Crystal record: Co2AlSn (I4/mmm)

This crystal was derived from Co2AlGe (P4/mmm) by replacing Ge by Sn, then rearranging the Al and Sn atoms into a pattern of space group I4/mmm.

We optimised the atoms and lattice with plane-wave PBEsol in VASP, keeping the symmetry. We then ran r2SCAN (VASP) on the result. For comparison we relaxed it with the machine-learned potential PET-OMat-S.

Computing times, on virtual CPUs of a shared AMD EPYC server
Method | k-points | One run
PBEsol (VASP) | 6×6×6 | not given
r2SCAN (VASP) | 6×6×6 | not given
SCAN+rVV10 (VASP) | 6×6×6 | not given
PET-OMat-S | n/a | under 1 s on 1 CPU
PBEsol+DMFT (w2dynamics) | 8×8×8 | 12 min on 16 CPUs
One run is the wall time to compute the 16-atom cell from scratch, at fixed geometry with those k-points, plus any analysis of its bands, orbitals and charges, which differs between methods. DMFT's k-points and times are for primitive cells, which can have fewer atoms, and one run covers its bands and all the iterations of its loop.

Bulk Co2AlSn (I4/mmm order) was computed with parallel spins. At its relaxed geometry under PBEsol, one antiparallel start ends about 40 meV per magnetic atom higher, and no other order was tried. The k-mesh alone can make changes of about 3% in the density of states, so its trend here is hardly resolved.

The crystal is tetragonal (I4/mmm). Its primitive cell in POSCAR format:
Co2AlSn
1.0
0 0 5.9247
4.2053 4.2053 2.9623
-4.2053 4.2053 -2.9623
Al Sn Co
4 4 8
Direct
0 0.0089 0.0089
0 0.4911 0.4911
0.7589 0.4911 0.0089
0.2411 0.0089 0.4911
0.5 0.9932 0.9932
0.5 0.5068 0.5068
0.7568 0.9932 0.5068
0.2432 0.5068 0.9932
0.2422 0.25 0.25
0.25 0.75 0.75
0.7578 0.25 0.25
0.75 0.75 0.75
0 0.25 0.75
0 0.75 0.25
0.5 0.25 0.75
0.5 0.75 0.25

Method | Formation energy (eV/atom) | Spin moment per atom (μB) | Volume per atom (Å³) | Bulk modulus (GPa)
PBEsol | −0.254 | 0.30 | 13.10 | n/a
PET-OMat-S | −0.196 | n/a | 13.66 | 145
r2SCAN | n/a | 0.35 | n/a | n/a

It has no band gap in PBEsol, and the states at the Fermi level are mainly Co d. Dynamical mean-field theory (PBEsol+DMFT in w2dynamics; U = 7.3 eV and J = 0.88 eV on Co d) describes the paramagnet at 600 K. Such results depend on U and J. The paramagnet is a Fermi liquid. It has a mass enhancement of 1.7 and no large unscreened d moment.

At 0 K, PET-OMat-S finds no imaginary vibration at the zone centre. In PBEsol another ordering, of space group Cmcm, lies 3 meV/atom lower.